Crystal record: BeMg2Zn2SeTe4 (Cm)

BeMg2Zn2SeTe4 was built from HgZn4SeTe4 (R3m; itself made from ZnTe by substitution) by replacing 50% of the Zn by Mg in an ordered pattern, then replacing Hg by Be.

How was it computed?
VASP relaxed the cell in r2SCAN, with PBE PAW potentials (Be, Mg, Zn, Se, Te), a 450 eV cutoff, Gaussian smearing of 0.02 eV. That geometry also served for the hybrid HSE06 (VASP).

Computing times, on virtual CPUs of a shared Intel Xeon server
Method | k-points | One run
r2SCAN (VASP) | 5×3×5 | 4.8 min on 12 CPUs
HSE06 (VASP) | 3×2×3 | 7 min on 16 CPUs
One run is the wall time to compute the 20-atom cell from scratch, at fixed geometry with those k-points, plus any analysis of its bands, orbitals and charges, which differs between methods.

Spin-orbit coupling is left out of the properties listed below, though the crystal holds Te.

Where are the atoms?
The crystal is monoclinic (Cm). Its primitive cell in POSCAR format:
BeMg2Zn2SeTe4
1.0
0 0 4.2806
-7.4328 0.0034 0
1.1255 -17.616 -2.1403
Mg Zn Se Te Be
4 4 2 8 2
Direct
0.3486 0.4472 0.6972
0.2588 0.7538 0.5175
0.1515 0.0463 0.303
0.0471 0.3479 0.0942
0.8505 0.9554 0.701
0.7558 0.2544 0.5116
0.6514 0.5539 0.3029
0.5445 0.8445 0.089
0.3309 0.7862 0.6619
0.8261 0.268 0.6523
0.428 0.4747 0.856
0.9258 0.9762 0.8515
0.2297 0.0847 0.4595
0.7268 0.5715 0.4537
0.1253 0.3837 0.2506
0.6199 0.8643 0.2398
0.0172 0.6784 0.0343
0.5168 0.162 0.0337
0.4474 0.147 0.8948
0.9478 0.6498 0.8955

What does the calculation predict?
Method | Band gap (eV) | Formation energy (eV/atom) | Volume per atom (Å³) | Harmonic-mean electron mass (m_e)
r2SCAN | 1.87 | −0.758 | 28.02 | 0.221
HSE06 | 2.27 | n/a | n/a | n/a

In r2SCAN the gap is direct; the valence edge is mainly Te p; the conduction edge is mainly Zn s and Se s. The machine-learned potential PET-OMat-S+D3(BJ) disagrees on the formation energy, giving −0.558 eV/atom. PBEsol in the program VASP disagrees on the band gap, giving 1.30 eV.

What is known of its stability?
At 0 K, the machine-learned potential PET-OMat-S+D3(BJ) finds no imaginary vibration in a supercell of 40 atoms.